Crystal record: VRu8 (I4/mmm)

This crystal was modelled from VNi8 (I4/mmm) by replacing Ni by Ru.

How was it computed?
Our DFT code relaxed the cell in r2SCAN, with our DFT code's soft PAW datasets, plane waves to 500 eV, Gaussian smearing of 0.1 eV. A copy was also relaxed with the machine-learned potential PET-OMat-S.

Computing times, on virtual CPUs of a shared AMD EPYC server
Method | k-points | One run
r2SCAN (our DFT code) | 10×10×10 | 97 s on 1 CPU
r2SCAN (VASP) | 10×10×10 | not given
MVS (VASP) | 10×10×10 | not given
r2SCAN (our DFT code, second run) | 10×10×10 | 59 s on 1 CPU
PET-OMat-S | n/a | under 1 s on 1 CPU
PBEsol+DMFT (w2dynamics) | 10×10×10 | not given
One run is the wall time to compute the 9-atom cell from scratch, at fixed geometry with those k-points, plus any analysis of its bands, orbitals and charges, which differs between methods. DMFT's k-points and times are for primitive cells, which can have fewer atoms, and one run covers its bands and all the iterations of its loop.

The density of states is a broadened average over interpolated bands, and can be 20% or more from the value at the Fermi level itself.

Where are the atoms?
The crystal is tetragonal (I4/mmm). Its primitive cell in extended XYZ format, in Å:
9
Lattice="-4.0207 4.0207 1.8841 4.0207 -4.0207 1.8841 4.0207 4.0207 -1.8841" pbc="T T T"
V 0 0 0
Ru 2.669 2.669 0
Ru 1.352 1.352 1.884
Ru 1.352 -1.352 1.884
Ru -1.352 1.352 1.884
Ru 2.677 0 0
Ru 5.364 0 0
Ru 0 2.677 0
Ru 0 5.364 0

What does the calculation predict?
Formation energy (eV/atom): r2SCAN gives 0.047, PET-OMat-S gives 0.053
Volume per atom (Å³): r2SCAN gives 13.54, PET-OMat-S gives 13.80
Bulk modulus (GPa): PET-OMat-S gives 278
Density of states at E_F (states/eV per atom): r2SCAN gives 1.13

It has no band gap in r2SCAN, and the states at the Fermi level are mainly Ru d. The hybrid HSE06 in our DFT code has no result, as its electronic state failed the program's own checks. Dynamical mean-field theory (PBEsol+DMFT in w2dynamics; U = 4.7 eV and J = 0.62 eV on Ru d; U = 4.9 eV and J = 0.64 eV on V d) describes the paramagnet at 600 K. Such results depend on U and J. The paramagnet is a Fermi liquid. It has a mass enhancement of 1.2 and no large unscreened d moment.

What is known of its stability?
At 0 K, PET-OMat-S finds no imaginary vibration in a supercell of 72 atoms. In r2SCAN it is unstable against its elements.